Monoclinic TiMo2S3Se3 from first principles

The starting structure is that of MoS2 (R3m), with 1/2 of the S replaced by Se and 1/3 of the Mo replaced by Ti in one ordered arrangement.

How was it computed?
Structure relaxed by HSE06+D3 in the program VASP. Also run on that structure: rMS-RPBEl (VASP) and r2SCAN+rVV10 (VASP). Relaxed separately: r2SCAN+D3(BJ) (our DFT code).

Computing times, on virtual CPUs of a shared AMD EPYC server
Method | k-points | One run
HSE06+D3 (VASP) | 4×4×4 | not given
r2SCAN+D3(BJ) (our DFT code) | 10×10×10 | 2.8 min on 4 CPUs
rMS-RPBEl (VASP) | 10×10×10 | not given
r2SCAN+rVV10 (VASP) | 10×10×10 | not given
One run is the wall time to compute the 9-atom cell from scratch, at fixed geometry with those k-points, plus any analysis of its bands, orbitals and charges, which differs between methods. Semilocal runs correct the energies, forces and stresses of HSE06+D3 (VASP) for a coarse k-mesh, and a single run's time leaves them out.

The formation energy's elemental references include the S8 molecule. HSE06+D3 (VASP): In tests on layered crystals, this functional mostly had a layer's own lattice within 1%, but put the layers 2 to 3% too far apart. rMS-RPBEl is a regularised meta-GGA “made simple”, meant for molecules on metals. rMS-RPBEl typically makes a semiconductor's gap 0.8 eV too narrow. The HSE06+D3 k-mesh is coarse, which can put its gap about 0.1 eV off.

What does the calculation predict?
Property | Method and value
Band gap (eV) | HSE06+D3 gives 0.70, r2SCAN+D3(BJ) gives 0.16, rMS-RPBEl gives 0.28, r2SCAN+rVV10 gives 0.27
Formation energy (eV/atom) | r2SCAN+D3(BJ) gives −0.998
Volume per atom (Å³) | HSE06+D3 gives 19.28, r2SCAN+D3(BJ) gives 19.43

In HSE06+D3 the gap is indirect; the conduction edge is mainly Mo d.

Where are the atoms?
The crystal is monoclinic (Cm). Its primitive cell in fractional coordinates:
a, b, c = 3.25, 6.559, 8.62 Å; α, β, γ = 85.89°, 79.13°, 104.34°
S 0.0057 0.2171 0.2057
S 0.0832 0.7539 0.5875
S 0.4307 0.765 0.9036
Ti 0.0033 0.9954 0.9888
Se 0.7411 0.732 0.2498
Se 0.3723 0.2731 0.5284
Se 0.7018 0.2656 0.862
Mo 0.3182 0.9887 0.3524
Mo 0.6736 0.0031 0.6558